Relaxed structures: Ta4NbC5

One point defect at a time was put into Ta4NbC5: C vacancy (site 1 of 3); C vacancy (site 3 of 3); Nb vacancy. The perfect cell has 40 atoms. Its lattice was held, and the atoms relaxed.

A neutral C vacancy (site 1 of 3) in Ta4NbC5 (R-3m), 40-atom cell, relaxed in PBEsol (VASP):
{"group": "R3m", "cell": {"a": 6.286, "c": 38.487}, "sites": [["C", "3a", 0, 0, 0.0002], ["C", "3a", 0, 0, 0.1994], ["C", "3a", 0, 0, 0.401], ["C", "3a", 0, 0, 0.5998], ["C", "9b", 0.0002, 0.5001, 0.4003], ["C", "9b", 0.0003, 0.5002, 0.0001], ["C", "9b", 0.1667, 0.3334, 0.9332], ["C", "9b", 0.1668, 0.3336, 0.133], ["C", "9b", 0.1669, 0.3337, 0.5334], ["Nb", "3a", 0, 0, 0.4993], ["Nb", "9b", 0.1706, 0.3412, 0.834], ["Ta", "3a", 0, 0, 0.1009], ["Ta", "3a", 0, 0, 0.3002], ["Ta", "3a", 0, 0, 0.6998], ["Ta", "3a", 0, 0, 0.8996], ["Ta", "9b", 0.0025, 0.5012, 0.7002], ["Ta", "9b", 0.0061, 0.5031, 0.0995], ["Ta", "9b", 0.1667, 0.3334, 0.6334], ["Ta", "9b", 0.1679, 0.3358, 0.2329]]}

A neutral C vacancy (site 3 of 3) in Ta4NbC5 (R-3m), 40-atom cell, relaxed in PBEsol (VASP):
{"group": "R-3m", "cell": {"a": 6.286, "c": 38.487}, "sites": [["C", "6c", 0, 0, 0.2005], ["C", "6c", 0, 0, 0.3989], ["C", "9e", 0, 0.5, 0], ["C", "18h", 0.0003, 0.5001, 0.6003], ["C", "18h", 0.0004, 0.5002, 0.2006], ["Nb", "3b", 0, 0, 0.5], ["Nb", "9d", 0, 0.5, 0.5], ["Ta", "6c", 0, 0, 0.1], ["Ta", "6c", 0, 0, 0.3007], ["Ta", "18h", 0.0025, 0.5013, 0.9002], ["Ta", "18h", 0.0052, 0.5026, 0.2997]]}

A neutral Nb vacancy in Ta4NbC5 (R-3m), 40-atom cell, relaxed in PBEsol (VASP):
{"group": "R-3m", "cell": {"a": 6.286, "c": 38.487}, "sites": [["C", "3a", 0, 0, 0], ["C", "6c", 0, 0, 0.2001], ["C", "6c", 0, 0, 0.4005], ["C", "9e", 0, 0.5, 0], ["C", "18h", 0.0011, 0.5006, 0.4002], ["C", "18h", 0.0049, 0.5025, 0.7995], ["Nb", "9d", 0, 0.5, 0.5], ["Ta", "6c", 0, 0, 0.0982], ["Ta", "6c", 0, 0, 0.2986], ["Ta", "18h", 0.0037, 0.5018, 0.3005], ["Ta", "18h", 0.0065, 0.5032, 0.1018]]}
